Relaxed structures from a DFT study of interstitial Li in AlF3 (R-3c)

They can include metastable forms and reference structures, such as a clean host or a free molecule. Learned potentials proposed many of the starting structures, and made any amorphous part.

A periodic cell (Al16F48Li, charge +1), relaxed in r2SCAN:
65
Lattice="-4.884 -8.4593 0 -9.768 0 0 -4.884 -2.8198 -8.323" pbc="T T T"
Al -12.21 -7.05 -8.308
F -14.217 -9.879 -7.28
F -9.331 -9.867 -7.293
F -16.089 -8.134 -7.295
F -11.199 -8.129 -7.291
F -13.651 -7.387 -7.292
F -8.757 -7.372 -7.281
F -11.781 -5.633 -7.292
F -6.882 -5.649 -7.28
F -13.658 -3.898 -7.282
F -8.779 -3.906 -7.286
F -11.211 -3.148 -7.294
F -6.318 -3.135 -7.285
Al -14.663 -8.463 -6.258
Al -9.758 -8.467 -6.258
Al -12.209 -4.218 -6.258
Al -7.328 -4.227 -6.316
F -15.657 -9.53 -5.205
F -10.777 -9.542 -5.206
F -13.223 -8.784 -5.213
F -8.338 -8.792 -5.204
F -10.2 -7.056 -5.215
F -15.088 -7.041 -5.209
F -13.211 -5.303 -5.216
F -10.768 -4.562 -5.207
F -7.739 -2.858 -5.154
F -12.636 -2.823 -5.207
F -8.304 -5.265 -5.143
F -5.944 -4.556 -5.139
Al -17.094 -9.869 -4.178
Al -12.213 -9.813 -4.176
Al -14.602 -5.666 -4.176
Al -9.816 -5.669 -4.176
Li -7.318 -4.239 -3.534
F -11.76 -8.456 -3.114
F -6.9 -8.452 -3.132
F -13.651 -6.737 -3.118
F -8.761 -6.699 -3.123
F -11.218 -5.958 -3.116
F -6.355 -5.92 -3.134
F -9.274 -4.227 -3.132
F -4.471 -4.242 -3.121
F -11.194 -2.489 -3.135
F -6.35 -2.549 -3.137
F -8.745 -1.753 -3.123
F -3.884 -1.751 -3.133
Al -7.338 -7.084 -2.065
Al -12.211 -7.048 -2.065
Al -9.791 -2.794 -2.066
Al -4.85 -2.812 -2.065
F -5.883 -7.379 -1.059
F -7.745 -5.629 -1.069
F -10.775 -3.903 -1.058
F -5.906 -3.893 -1.068
F -8.329 -3.167 -1.067
F -5.324 -1.405 -1.06
F -13.208 -8.138 -1.046
F -8.337 -8.141 -1.033
F -10.768 -7.365 -1.045
F -12.655 -5.638 -1.046
F -3.435 -3.146 -1.032
F -10.208 -1.399 -1.035
Al -9.786 -8.453 -0.005
Al -14.64 -8.448 -0.006
Al -12.207 -4.244 -0.004

A periodic cell (Al16F48Li, charge -1), relaxed in r2SCAN:
65
Lattice="-4.884 -8.4593 0 -9.768 0 0 -4.884 -2.8198 -8.323" pbc="T T T"
Al -14.658 -11.265 -8.299
Al -17.081 -7.055 -8.3
Al -12.222 -7.063 -8.299
Al -4.887 -2.821 -8.32
F -14.18 -9.868 -7.265
F -16.108 -8.17 -7.266
F -13.673 -7.346 -7.265
F -8.778 -7.338 -7.275
F -11.736 -5.653 -7.274
F -6.86 -5.645 -7.251
F -8.802 -3.934 -7.274
F -11.226 -3.117 -7.253
F -6.337 -3.129 -7.256
F -9.311 -9.877 -7.247
F -11.23 -8.163 -7.248
F -13.666 -3.921 -7.247
Al -14.653 -8.462 -6.238
Al -9.756 -8.427 -6.239
Al -12.187 -4.259 -6.241
Al -7.367 -4.238 -6.243
F -15.622 -9.583 -5.185
F -10.724 -9.625 -5.172
F -8.305 -8.765 -5.184
F -13.194 -8.744 -5.19
F -15.138 -7.06 -5.189
F -10.234 -7.057 -5.173
F -13.206 -5.34 -5.18
F -8.315 -5.334 -5.174
F -10.764 -4.532 -5.174
F -5.848 -4.482 -5.18
F -12.735 -2.821 -5.176
F -7.794 -2.813 -5.185
Li -4.871 -2.844 -4.79
Al -17.046 -9.834 -4.126
Al -12.264 -9.847 -4.128
Al -14.652 -5.702 -4.13
Al -9.77 -5.642 -4.13
F -4.446 -4.18 -3.165
F -11.748 -8.465 -3.095
F -6.851 -8.45 -3.081
F -13.663 -6.755 -3.082
F -8.777 -6.744 -3.094
F -11.223 -5.952 -3.098
F -6.339 -5.938 -3.097
F -9.314 -4.231 -3.095
F -11.229 -2.518 -3.094
F -6.307 -2.521 -3.138
F -8.796 -1.711 -3.087
F -3.923 -1.742 -3.148
Al -12.202 -7.049 -2.048
Al -7.334 -7.043 -2.047
Al -9.772 -2.831 -2.049
Al -4.888 -2.817 -1.985
F -13.195 -8.154 -1.013
F -8.322 -8.159 -1.018
F -10.758 -7.347 -1.012
F -5.879 -7.348 -1.013
F -12.673 -5.633 -1.023
F -7.799 -5.644 -1.011
F -10.752 -3.932 -1.012
F -5.873 -3.948 -1.013
F -8.309 -3.13 -1.024
F -3.417 -3.118 -1.02
F -10.23 -1.417 -1.014
F -5.366 -1.399 -1.014

A periodic cell (Al16F48Li, charge +1), relaxed in r2SCAN:
65
Lattice="-4.884 -8.4593 0 -9.768 0 0 -4.884 -2.8198 -8.323" pbc="T T T"
Al -17.098 -7.076 -8.321
Al -12.217 -7.064 -8.303
Al -14.651 -2.825 -8.321
Al -9.786 -2.829 -8.322
F -14.219 -9.886 -7.286
F -9.335 -9.88 -7.291
F -16.101 -8.151 -7.289
F -11.207 -8.148 -7.3
F -13.662 -7.396 -7.3
F -8.772 -7.383 -7.282
F -6.89 -5.662 -7.28
F -11.785 -5.647 -7.296
F -13.657 -3.913 -7.286
F -8.777 -3.913 -7.279
F -11.211 -3.159 -7.284
F -6.321 -3.155 -7.272
Al -14.67 -8.476 -6.257
Al -9.768 -8.481 -6.257
Al -12.215 -4.232 -6.256
Al -7.333 -4.246 -6.288
F -15.662 -9.552 -5.208
F -10.784 -9.559 -5.209
F -13.228 -8.797 -5.218
F -8.343 -8.801 -5.205
F -15.089 -7.061 -5.206
F -10.224 -7.077 -5.215
F -13.214 -5.321 -5.217
F -8.329 -5.299 -5.167
F -10.781 -4.574 -5.201
F -12.651 -2.836 -5.206
F -5.94 -4.578 -5.145
F -7.749 -2.872 -5.147
Al -12.222 -9.833 -4.182
Al -14.612 -5.675 -4.179
Al -9.817 -5.688 -4.184
Al -12.217 -1.422 -4.182
Li -7.349 -4.236 -3.266
F -11.777 -8.471 -3.119
F -6.894 -8.472 -3.133
F -13.656 -6.74 -3.116
F -8.758 -6.721 -3.132
F -11.215 -5.976 -3.112
F -6.352 -5.939 -3.122
F -9.286 -4.25 -3.131
F -4.477 -4.245 -3.126
F -11.207 -2.508 -3.138
F -6.352 -2.548 -3.128
F -8.757 -1.775 -3.126
F -3.885 -1.754 -3.13
Al -12.216 -7.064 -2.065
Al -7.342 -7.107 -2.069
Al -9.81 -2.807 -2.066
Al -4.849 -2.819 -2.065
F -7.753 -5.635 -1.087
F -10.78 -3.918 -1.053
F -5.92 -3.91 -1.084
F -8.326 -3.189 -1.09
F -13.221 -8.15 -1.046
F -8.342 -8.157 -1.035
F -10.775 -7.39 -1.044
F -5.896 -7.394 -1.048
F -12.658 -5.655 -1.04
F -3.439 -3.163 -1.034
F -10.215 -1.417 -1.032
F -5.325 -1.425 -1.046

A periodic cell (Al38F114Li, charge +1), relaxed in r2SCAN:
153
Lattice="0 0 -12.4844 7.326 9.8692 4.1615 12.21 -1.4099 -4.1615" pbc="T T T"
F 12.632 0.02 -15.618
Al 12.201 1.373 -14.54
F 6.311 0.333 -13.514
F 11.194 0.332 -13.518
F 8.757 1.067 -13.523
F 13.646 1.075 -13.536
F 11.798 2.831 -13.548
F 16.092 5.297 -13.519
Al 4.878 0 -12.476
Al 9.757 -0.009 -12.474
Al 12.21 4.229 -12.457
F 15.664 7.388 -11.452
F 10.776 -1.077 -11.445
F 3.443 -0.338 -11.445
F 8.327 -0.338 -11.44
F 5.303 1.408 -11.435
F 10.187 1.407 -11.443
F 3.44 3.151 -11.426
F 8.335 3.161 -11.442
F 13.226 3.159 -11.45
F 5.884 3.886 -11.443
F 10.776 3.883 -11.449
F 15.665 3.888 -11.444
F 12.628 5.643 -11.449
F 18.105 8.131 -11.447
Al 4.894 2.812 -10.387
Al 9.762 2.813 -10.399
Al 14.66 2.817 -10.399
Al 12.208 7.056 -10.399
Al 17.099 7.053 -10.41
F 2.018 0.003 -9.366
F 6.898 -0.01 -9.353
F 11.786 -0.01 -9.367
F 3.876 1.747 -9.354
F 8.756 1.744 -9.36
F 13.64 1.752 -9.362
F 6.322 2.478 -9.352
F 11.2 2.478 -9.358
F 4.464 4.229 -9.361
F 9.349 4.229 -9.364
F 14.232 4.23 -9.36
F 6.318 5.976 -9.363
F 11.198 5.979 -9.359
F 16.093 5.981 -9.367
F 8.751 6.715 -9.367
F 13.641 6.707 -9.363
F 11.785 8.463 -9.361
F 16.669 8.457 -9.363
Al 2.447 1.405 -8.317
Al 7.328 1.404 -8.315
Al 12.21 1.393 -8.334
Al 4.896 5.633 -8.314
Al 9.753 5.648 -8.334
Al 14.667 5.647 -8.335
F 3.459 0.331 -7.281
F 8.339 0.33 -7.283
F 13.224 0.343 -7.282
F 1.01 1.068 -7.289
F 5.895 1.067 -7.274
F 10.781 1.066 -7.282
F 2.861 2.816 -7.28
F 7.756 2.812 -7.269
F 12.634 2.81 -7.27
F 5.896 4.56 -7.278
F 10.768 4.57 -7.274
F 15.664 4.573 -7.283
F 8.337 5.293 -7.282
F 13.228 5.304 -7.273
F 5.312 7.049 -7.283
F 10.186 7.047 -7.282
F 15.068 7.05 -7.282
F 8.326 8.805 -7.289
F 13.21 8.794 -7.27
Al 9.768 -0.017 -6.255
Al 12.209 4.23 -6.309
Al 9.753 8.467 -6.255
Al 4.885 0.011 -6.226
Al 7.324 4.226 -6.242
Al 14.65 8.46 -6.242
F 6.316 -0.338 -5.194
F 11.195 -0.336 -5.206
F 4.46 1.415 -5.191
F 9.351 1.406 -5.211
F 14.222 1.422 -5.192
F 6.327 3.158 -5.191
F 3.879 3.889 -5.199
F 8.772 3.891 -5.191
F 6.913 5.637 -5.203
F 16.671 5.633 -5.207
F 8.764 7.39 -5.207
F 13.636 7.376 -5.191
F 18.527 7.38 -5.21
F 6.323 8.124 -5.21
F 11.194 8.118 -5.211
F 16.078 8.112 -5.203
F 11.228 3.197 -5.141
F 13.593 3.897 -5.139
F 11.804 5.598 -5.147
Al 12.204 -1.41 -4.174
Al 4.887 2.823 -4.153
Al 9.721 2.785 -4.168
Al 14.706 2.795 -4.168
Al 17.096 7.043 -4.174
Al 7.33 7.053 -4.174
Al 12.203 7.106 -4.168
Li 12.217 4.221 -3.516
F 2.87 0.005 -3.116
F 7.751 0.009 -3.12
F 5.895 1.751 -3.112
F 10.784 1.768 -3.12
F 3.453 2.489 -3.108
F 8.336 2.494 -3.102
F 13.187 2.54 -3.123
F 5.312 4.235 -3.121
F 10.26 4.227 -3.122
F 15.054 4.224 -3.119
F 13.183 5.916 -3.125
F 8.355 5.967 -3.135
F 5.906 6.714 -3.128
F 10.792 6.693 -3.12
F 15.643 6.698 -3.135
F 12.644 8.45 -3.102
F 17.515 8.446 -3.127
F 7.759 8.451 -3.124
Al 2.445 1.41 -2.081
Al 7.315 1.403 -2.064
Al 4.899 5.648 -2.094
Al 14.686 5.649 -2.057
Al 9.742 5.663 -2.056
Al 7.328 9.861 -2.087
F 3.874 4.575 -1.051
F 8.76 4.561 -1.052
F 13.626 4.571 -1.063
F 11.205 5.284 -1.061
F 14.222 7.05 -1.053
F 1.429 0.349 -1.041
F 3.869 1.08 -1.029
F 6.901 2.817 -1.033
F 6.319 5.298 -1.043
F 9.344 7.057 -1.034
F 11.199 8.8 -1.038
F 16.082 8.795 -1.043
F 8.759 9.532 -1.04
Al 7.319 4.225 0.006
Al 9.768 8.472 0.009
Al 14.653 8.465 0.005
F 7.747 5.639 1.034
F 5.883 7.383 1.037
F 10.778 7.391 1.041
F 8.332 8.123 1.039
F 13.224 8.117 1.042
Al 7.319 7.05 2.074
F 6.897 8.462 3.113

A periodic cell (Al16F48Li, charge +1), relaxed in HSE06:
65
Lattice="-4.884 -8.4593 0 -9.768 0 0 -4.884 -2.8198 -8.323" pbc="T T T"
Al -12.21 -7.049 -8.307
F -14.233 -9.879 -7.28
F -9.348 -9.867 -7.293
F -16.082 -8.121 -7.294
F -11.193 -8.116 -7.291
F -13.643 -7.398 -7.292
F -8.75 -7.388 -7.283
F -11.796 -5.635 -7.29
F -6.897 -5.648 -7.281
F -13.649 -3.884 -7.283
F -8.77 -3.896 -7.285
F -11.203 -3.162 -7.295
F -6.314 -3.15 -7.285
Al -14.662 -8.462 -6.257
Al -9.761 -8.465 -6.257
Al -12.209 -4.219 -6.258
Al -7.328 -4.228 -6.315
F -15.665 -9.516 -5.205
F -10.786 -9.528 -5.206
F -13.228 -8.797 -5.212
F -8.345 -8.807 -5.205
F -10.185 -7.054 -5.214
F -15.07 -7.04 -5.208
F -13.218 -5.291 -5.213
F -10.775 -4.575 -5.206
F -7.728 -2.856 -5.157
F -12.62 -2.822 -5.207
F -8.312 -5.257 -5.149
F -5.944 -4.565 -5.147
Al -17.094 -9.869 -4.176
Al -12.213 -9.814 -4.177
Al -14.603 -5.664 -4.176
Al -9.815 -5.668 -4.176
Li -7.318 -4.238 -3.533
F -11.777 -8.458 -3.116
F -6.917 -8.451 -3.13
F -13.645 -6.722 -3.119
F -8.756 -6.687 -3.123
F -11.21 -5.971 -3.119
F -6.351 -5.927 -3.134
F -9.282 -4.228 -3.133
F -4.483 -4.241 -3.121
F -11.186 -2.475 -3.133
F -6.347 -2.54 -3.136
F -8.74 -1.764 -3.124
F -3.878 -1.767 -3.133
Al -7.338 -7.082 -2.064
Al -12.21 -7.049 -2.067
Al -9.79 -2.794 -2.065
Al -4.852 -2.813 -2.064
F -5.892 -7.39 -1.058
F -7.732 -5.629 -1.067
F -10.781 -3.89 -1.057
F -5.91 -3.881 -1.065
F -8.336 -3.177 -1.065
F -5.308 -1.405 -1.06
F -13.215 -8.123 -1.044
F -8.342 -8.127 -1.034
F -10.776 -7.381 -1.045
F -12.639 -5.64 -1.047
F -3.444 -3.16 -1.034
F -10.192 -1.4 -1.036
Al -9.784 -8.455 -0.006
Al -14.641 -8.449 -0.006
Al -12.207 -4.244 -0.005

A periodic cell (Al16F48Li, net moment 1 μB), relaxed in HSE06:
65
Lattice="-4.884 -8.4593 0 -9.768 0 0 -4.884 -2.8198 -8.323" pbc="T T T"
Al -14.658 -11.265 -8.3
Al -17.081 -7.055 -8.3
Al -12.223 -7.062 -8.3
Al -4.886 -2.821 -8.321
F -14.209 -9.869 -7.262
F -16.096 -8.144 -7.262
F -13.659 -7.372 -7.264
F -8.765 -7.365 -7.275
F -11.767 -5.652 -7.272
F -8.783 -3.908 -7.272
F -11.21 -3.144 -7.25
F -9.344 -9.879 -7.241
F -11.214 -8.137 -7.248
F -6.889 -5.644 -7.249
F -13.654 -3.893 -7.242
F -6.316 -3.153 -7.246
Al -14.654 -8.461 -6.237
Al -9.757 -8.427 -6.24
Al -12.188 -4.259 -6.241
Al -7.365 -4.237 -6.241
F -15.642 -9.557 -5.186
F -10.736 -9.6 -5.17
F -13.209 -8.771 -5.189
F -8.325 -8.799 -5.183
F -15.107 -7.056 -5.188
F -10.201 -7.058 -5.174
F -13.226 -5.311 -5.182
F -8.327 -5.305 -5.172
F -10.782 -4.56 -5.174
F -5.858 -4.5 -5.174
F -12.713 -2.824 -5.172
F -7.756 -2.811 -5.183
Li -4.878 -2.831 -4.808
Al -17.048 -9.838 -4.127
Al -12.263 -9.846 -4.128
Al -14.651 -5.698 -4.128
Al -9.77 -5.641 -4.129
F -4.468 -4.19 -3.154
F -3.909 -1.771 -3.151
F -11.777 -8.467 -3.095
F -6.886 -8.453 -3.086
F -13.647 -6.73 -3.087
F -8.762 -6.72 -3.096
F -11.208 -5.977 -3.099
F -6.321 -5.964 -3.097
F -9.342 -4.23 -3.096
F -11.216 -2.492 -3.095
F -6.288 -2.498 -3.146
F -8.778 -1.739 -3.09
Al -12.202 -7.047 -2.048
Al -7.336 -7.044 -2.048
Al -9.772 -2.832 -2.048
Al -4.887 -2.82 -1.992
F -13.21 -8.128 -1.012
F -8.338 -8.137 -1.021
F -10.773 -7.373 -1.012
F -5.894 -7.376 -1.013
F -12.646 -5.632 -1.024
F -7.769 -5.644 -1.012
F -10.766 -3.905 -1.01
F -5.888 -3.92 -1.018
F -8.323 -3.153 -1.024
F -3.433 -3.141 -1.021
F -10.201 -1.416 -1.014
F -5.335 -1.402 -1.019

A periodic cell (Al16F48Li, charge -1), relaxed in HSE06:
65
Lattice="-4.884 -8.4593 0 -9.768 0 0 -4.884 -2.8198 -8.323" pbc="T T T"
Al -14.658 -11.265 -8.299
Al -17.081 -7.055 -8.3
Al -12.222 -7.063 -8.299
Al -4.887 -2.821 -8.32
F -14.19 -9.868 -7.265
F -16.103 -8.161 -7.266
F -13.669 -7.355 -7.265
F -8.773 -7.346 -7.275
F -11.747 -5.653 -7.274
F -6.87 -5.645 -7.251
F -8.797 -3.926 -7.274
F -11.222 -3.126 -7.254
F -6.333 -3.138 -7.256
F -9.321 -9.878 -7.247
F -11.225 -8.155 -7.248
F -13.662 -3.912 -7.247
Al -14.653 -8.462 -6.238
Al -9.756 -8.427 -6.239
Al -12.187 -4.259 -6.241
Al -7.367 -4.238 -6.243
F -15.626 -9.574 -5.185
F -10.728 -9.616 -5.172
F -13.199 -8.753 -5.19
F -8.31 -8.774 -5.184
F -15.128 -7.06 -5.19
F -10.224 -7.057 -5.173
F -13.211 -5.332 -5.179
F -8.319 -5.326 -5.174
F -10.768 -4.541 -5.174
F -5.853 -4.49 -5.18
F -12.725 -2.821 -5.176
F -7.784 -2.812 -5.185
Li -4.871 -2.844 -4.79
Al -17.046 -9.834 -4.126
Al -12.264 -9.847 -4.128
Al -14.652 -5.702 -4.13
Al -9.77 -5.642 -4.13
F -4.456 -4.181 -3.164
F -11.758 -8.465 -3.095
F -6.861 -8.451 -3.081
F -13.658 -6.747 -3.082
F -8.772 -6.735 -3.094
F -11.218 -5.96 -3.098
F -6.334 -5.946 -3.098
F -9.324 -4.231 -3.095
F -11.225 -2.51 -3.093
F -6.302 -2.513 -3.138
F -3.919 -1.751 -3.148
F -8.792 -1.72 -3.088
Al -12.202 -7.049 -2.048
Al -7.334 -7.043 -2.047
Al -9.772 -2.831 -2.049
Al -4.888 -2.817 -1.985
F -8.327 -8.15 -1.018
F -13.2 -8.145 -1.012
F -10.763 -7.355 -1.012
F -5.884 -7.357 -1.013
F -12.663 -5.633 -1.024
F -7.789 -5.643 -1.011
F -10.757 -3.924 -1.012
F -5.877 -3.939 -1.013
F -8.314 -3.139 -1.024
F -3.421 -3.126 -1.02
F -10.22 -1.417 -1.015
F -5.356 -1.398 -1.015

A periodic cell (Al16F48Li, charge +1), relaxed in DD-RSH-CAM:
65
Lattice="-4.884 -8.4593 0 -9.768 0 0 -4.884 -2.8198 -8.323" pbc="T T T"
Al -12.21 -7.049 -8.311
F -14.363 -9.878 -7.281
F -9.483 -9.866 -7.293
F -16.014 -8.006 -7.295
F -11.129 -8.001 -7.291
F -13.576 -7.512 -7.293
F -8.687 -7.501 -7.284
F -11.928 -5.637 -7.29
F -7.028 -5.646 -7.277
F -13.583 -3.772 -7.284
F -8.702 -3.784 -7.282
F -11.137 -3.279 -7.296
F -6.251 -3.265 -7.282
Al -14.659 -8.463 -6.256
Al -9.762 -8.463 -6.256
Al -12.211 -4.221 -6.257
Al -7.328 -4.228 -6.303
F -15.731 -9.402 -5.206
F -10.849 -9.417 -5.207
F -13.291 -8.916 -5.209
F -8.41 -8.92 -5.207
F -14.943 -7.04 -5.211
F -10.049 -7.048 -5.211
F -13.29 -5.176 -5.209
F -10.839 -4.685 -5.208
F -7.61 -2.857 -5.15
F -12.489 -2.821 -5.209
F -8.37 -5.155 -5.141
F -6.002 -4.664 -5.14
Al -17.094 -9.869 -4.176
Al -12.209 -9.82 -4.172
Al -14.61 -5.665 -4.171
Al -9.812 -5.662 -4.171
Li -7.317 -4.239 -3.543
F -11.903 -8.46 -3.113
F -7.045 -8.452 -3.131
F -13.583 -6.612 -3.117
F -8.688 -6.57 -3.123
F -11.145 -6.08 -3.117
F -6.3 -6.02 -3.138
F -9.39 -4.226 -3.136
F -4.618 -4.241 -3.121
F -11.124 -2.365 -3.133
F -6.292 -2.449 -3.141
F -8.673 -1.882 -3.125
F -3.813 -1.876 -3.134
Al -7.332 -7.077 -2.069
Al -12.21 -7.049 -2.067
Al -9.789 -2.802 -2.07
Al -4.859 -2.81 -2.07
F -5.954 -7.501 -1.056
F -7.607 -5.625 -1.074
F -10.847 -3.78 -1.055
F -5.976 -3.774 -1.071
F -8.396 -3.287 -1.072
F -5.18 -1.403 -1.06
F -13.28 -8.011 -1.042
F -8.403 -8.006 -1.034
F -10.841 -7.493 -1.043
F -12.51 -5.639 -1.046
F -3.517 -3.273 -1.034
F -10.057 -1.406 -1.037
Al -14.643 -8.451 -0.005
Al -9.781 -8.454 -0.005
Al -12.209 -4.242 -0.005

A periodic cell (Al16F48Li, charge -1), relaxed in DD-RSH-CAM:
65
Lattice="-4.884 -8.4593 0 -9.768 0 0 -4.884 -2.8198 -8.323" pbc="T T T"
Al -14.658 -11.268 -8.298
Al -17.084 -7.054 -8.298
Al -12.22 -7.06 -8.298
Al -4.887 -2.821 -8.316
F -14.329 -9.868 -7.266
F -16.034 -8.042 -7.267
F -13.601 -7.477 -7.269
F -8.71 -7.475 -7.276
F -11.89 -5.646 -7.273
F -7.008 -5.645 -7.252
F -13.594 -3.8 -7.252
F -8.719 -3.805 -7.271
F -6.266 -3.253 -7.257
F -11.152 -3.246 -7.253
F -9.456 -9.875 -7.249
F -11.157 -8.035 -7.249
Al -14.654 -8.462 -6.236
Al -9.761 -8.436 -6.234
Al -12.194 -4.251 -6.235
Al -7.356 -4.237 -6.236
F -15.698 -9.458 -5.188
F -10.781 -9.512 -5.16
F -13.264 -8.87 -5.193
F -8.38 -8.896 -5.183
F -14.99 -7.056 -5.191
F -10.085 -7.057 -5.173
F -13.284 -5.212 -5.181
F -8.386 -5.203 -5.171
F -10.839 -4.66 -5.175
F -5.91 -4.586 -5.171
F -12.613 -2.827 -5.165
F -7.642 -2.811 -5.183
Li -4.872 -2.842 -4.779
Al -17.051 -9.843 -4.133
Al -12.256 -9.846 -4.134
Al -14.655 -5.693 -4.134
Al -9.77 -5.642 -4.131
F -4.579 -4.184 -3.164
F -3.857 -1.864 -3.156
F -11.898 -8.466 -3.091
F -7.012 -8.46 -3.084
F -13.591 -6.616 -3.084
F -8.705 -6.613 -3.09
F -11.146 -6.081 -3.094
F -6.262 -6.065 -3.092
F -9.464 -4.233 -3.092
F -11.158 -2.391 -3.09
F -6.235 -2.402 -3.146
F -8.711 -1.845 -3.092
Al -12.205 -7.047 -2.049
Al -7.334 -7.045 -2.049
Al -9.771 -2.829 -2.05
Al -4.887 -2.819 -2
F -13.271 -8.024 -1.014
F -8.399 -8.028 -1.019
F -10.834 -7.477 -1.012
F -5.952 -7.48 -1.017
F -12.52 -5.633 -1.022
F -7.647 -5.643 -1.011
F -10.826 -3.799 -1.008
F -5.947 -3.813 -1.018
F -8.385 -3.259 -1.023
F -3.494 -3.246 -1.024
F -10.079 -1.414 -1.018
F -5.215 -1.403 -1.019

A periodic cell (Al16F48Li, net moment 1 μB), relaxed in DD-RSH-CAM:
65
Lattice="-4.884 -8.4593 0 -9.768 0 0 -4.884 -2.8198 -8.323" pbc="T T T"
Al -14.656 -11.268 -8.299
Al -17.085 -7.055 -8.299
Al -12.221 -7.06 -8.299
Al -4.886 -2.821 -8.315
F -14.34 -9.869 -7.264
F -16.03 -8.03 -7.264
F -13.594 -7.486 -7.266
F -8.703 -7.487 -7.274
F -11.903 -5.645 -7.271
F -7.02 -5.645 -7.25
F -8.708 -3.794 -7.27
F -11.144 -3.257 -7.252
F -9.471 -9.88 -7.239
F -11.15 -8.023 -7.249
F -13.591 -3.784 -7.241
F -6.253 -3.263 -7.244
Al -14.654 -8.461 -6.237
Al -9.763 -8.434 -6.234
Al -12.192 -4.251 -6.235
Al -7.356 -4.239 -6.235
F -10.789 -9.501 -5.163
F -15.708 -9.446 -5.187
F -13.272 -8.883 -5.191
F -8.393 -8.915 -5.182
F -14.976 -7.054 -5.189
F -10.071 -7.057 -5.173
F -13.293 -5.194 -5.18
F -8.393 -5.192 -5.171
F -10.847 -4.672 -5.173
F -5.916 -4.595 -5.168
F -12.602 -2.827 -5.165
F -7.62 -2.812 -5.182
Li -4.878 -2.832 -4.798
Al -17.052 -9.845 -4.133
Al -12.255 -9.846 -4.133
Al -14.655 -5.692 -4.133
Al -9.77 -5.641 -4.129
F -4.589 -4.189 -3.16
F -6.226 -2.393 -3.152
F -3.85 -1.877 -3.158
F -11.908 -8.468 -3.092
F -7.026 -8.46 -3.089
F -13.583 -6.606 -3.09
F -8.697 -6.604 -3.093
F -11.141 -6.092 -3.096
F -6.255 -6.076 -3.094
F -9.476 -4.231 -3.093
F -11.151 -2.379 -3.092
F -8.703 -1.857 -3.094
Al -12.205 -7.047 -2.049
Al -7.335 -7.046 -2.049
Al -9.77 -2.829 -2.049
Al -4.887 -2.82 -2.004
F -13.279 -8.014 -1.013
F -8.403 -8.021 -1.02
F -10.841 -7.49 -1.012
F -5.959 -7.493 -1.015
F -12.513 -5.633 -1.023
F -7.633 -5.644 -1.011
F -10.834 -3.788 -1.009
F -5.953 -3.802 -1.021
F -8.389 -3.267 -1.023
F -3.502 -3.256 -1.025
F -10.068 -1.413 -1.016
F -5.201 -1.405 -1.022
